Relaxed structures: Hf2CN

One point defect at a time was put into Hf2CN: C vacancy; N-on-C antisite; N vacancy. The perfect cell has 28 atoms. Its lattice was held, and the atoms relaxed.

A neutral C vacancy in Hf2CN (R-3m), 28-atom cell, relaxed in PBEsol (VASP):
{"group": "R-3", "cell": {"a": 8.516, "c": 15.767}, "sites": [["C", "18f", 0.0489, 0.2401, 0.6671], ["Hf", "6c", 0, 0, 0.2519], ["Hf", "18f", 0.0469, 0.2455, 0.9143], ["Hf", "18f", 0.0473, 0.2381, 0.4151], ["N", "3b", 0, 0, 0.5], ["N", "18f", 0.0466, 0.2388, 0.1669]]}

A neutral N-on-C antisite in Hf2CN (R-3m), 28-atom cell, relaxed in PBEsol (VASP):
{"group": "R-3", "cell": {"a": 8.516, "c": 15.767}, "sites": [["C", "18f", 0.0486, 0.2395, 0.6667], ["Hf", "6c", 0, 0, 0.2514], ["Hf", "18f", 0.0473, 0.2394, 0.9174], ["Hf", "18f", 0.0479, 0.2382, 0.4156], ["N", "3a", 0, 0, 0], ["N", "3b", 0, 0, 0.5], ["N", "18f", 0.0463, 0.2375, 0.1665]]}

A neutral N vacancy in Hf2CN (R-3m), 28-atom cell, relaxed in PBEsol (VASP):
{"group": "R-3", "cell": {"a": 8.516, "c": 15.767}, "sites": [["C", "3b", 0, 0, 0.5], ["C", "18f", 0.0473, 0.2386, 0.1666], ["Hf", "6c", 0, 0, 0.2496], ["Hf", "18f", 0.0461, 0.2376, 0.4171], ["Hf", "18f", 0.0469, 0.2443, 0.9141], ["N", "18f", 0.0469, 0.2379, 0.667]]}
